Relaxed structures: Hg6SeTe5

In Hg6SeTe5, every Hg atom was replaced by Mg, Zn or Cd. Each began in the structure of Hg6SeTe5, and the atoms and the lattice relaxed within its symmetry.

Mg6SeTe5 (Cm), relaxed in PBEsol (VASP):
{"group": "Cm", "cell": {"a": 7.778, "b": 13.485, "c": 7.778, "beta": 109.4}, "sites": [["Mg", "2a", 0.1477, 0.5, 0.9926], ["Mg", "2a", 0.1729, 0, 0.521], ["Mg", "4b", 0.1671, 0.3328, 0.4992], ["Mg", "4b", 0.1725, 0.1566, 0.9939], ["Se", "2a", 0.2924, 0, 0.8753], ["Te", "2a", 0.2936, 0.5, 0.3729], ["Te", "4b", 0.2902, 0.1635, 0.3735], ["Te", "4b", 0.2919, 0.3323, 0.8774]]}

Cd6SeTe5 (Cm), relaxed in PBEsol (VASP):
{"group": "Cm", "cell": {"a": 7.868, "b": 13.631, "c": 7.869, "beta": 109.44}, "sites": [["Cd", "2a", 0.152, 0.5, 0.9939], ["Cd", "2a", 0.1716, 0, 0.5169], ["Cd", "4b", 0.1672, 0.3329, 0.4992], ["Cd", "4b", 0.1709, 0.1587, 0.9954], ["Se", "2a", 0.2924, 0, 0.8754], ["Te", "2a", 0.2929, 0.5, 0.3734], ["Te", "4b", 0.2909, 0.1642, 0.3741], ["Te", "4b", 0.2915, 0.3324, 0.8763]]}

Cd6SeTe5 (Cm), held on the lattice of Hg6SeTe5, relaxed in PBEsol (VASP):
{"group": "Cm", "cell": {"a": 7.902, "b": 13.686, "c": 7.913, "beta": 109.46}, "sites": [["Cd", "2a", 0.1521, 0.5, 0.9942], ["Cd", "2a", 0.1717, 0, 0.5169], ["Cd", "4b", 0.1672, 0.3329, 0.4993], ["Cd", "4b", 0.1711, 0.1587, 0.9957], ["Se", "2a", 0.2922, 0, 0.8753], ["Te", "2a", 0.2928, 0.5, 0.3734], ["Te", "4b", 0.2909, 0.1642, 0.3741], ["Te", "4b", 0.2915, 0.3324, 0.8761]]}
